Fe3GaP (Pm-3m)

Fe3GaP was derived from Fe3GaN (Pm-3m) by replacing N by P.

PBEsol: plane-wave DFT (VASP), gave the structure
PET-OMat-S: machine-learned potential, relaxed for itself
r2SCAN: meta-GGA DFT (VASP), at the PBEsol geometry

Computing times, on virtual CPUs of a shared server
Method | k-points | One run
PBEsol (VASP) | 11×11×11 | 98 s on 1 CPU
r2SCAN (VASP) | 11×11×11 | 2.2 min on 2 CPUs
PET-OMat-S | n/a | under 1 s on 1 CPU
One run is the wall time to compute the 5-atom cell from scratch, at fixed geometry with those k-points, plus any analysis of its bands, orbitals and charges, which differs between methods.

A machine-learned potential finds that this structure, once disturbed, distorts and gains at least 382 meV per atom. The density of states is a broadened average over interpolated bands, and can be 20% or more from the value at the Fermi level itself. The formation energy's elemental references include orthorhombic P. Bulk Fe3GaP was computed with parallel spins. At its relaxed geometry under PBEsol, the lower of two antiparallel starts ends about 35 meV per magnetic atom higher, and no other order was tried.

Property | Method and value
Formation energy (eV/atom) | PBEsol gives 0.200, PET-OMat-S gives 0.199
Spin moment per atom (μB) | PBEsol gives 1.05, r2SCAN gives 1.23
Volume per atom (Å³) | PBEsol gives 13.79, PET-OMat-S gives 14.46
Density of states at E_F (states/eV per atom) | PBEsol gives 0.67, r2SCAN gives 0.47

It has no band gap in PBEsol, and the states at the Fermi level are mainly Fe d. In Quantum ESPRESSO, PBEsol gives a density of states at E_F of 0.57 states/eV per atom.

At 0 K, PET-OMat-S finds it unstable, with imaginary vibration at the zone centre (down to 77i cm⁻¹). In PBEsol it is unstable against its elements.

The crystal is cubic, Pm-3m (No. 221), with a = 4.100 Å. Its sites are P 1a (0, 0, 0); Fe 3d (0, 0, 1/2); Ga 1b (1/2, 1/2, 1/2).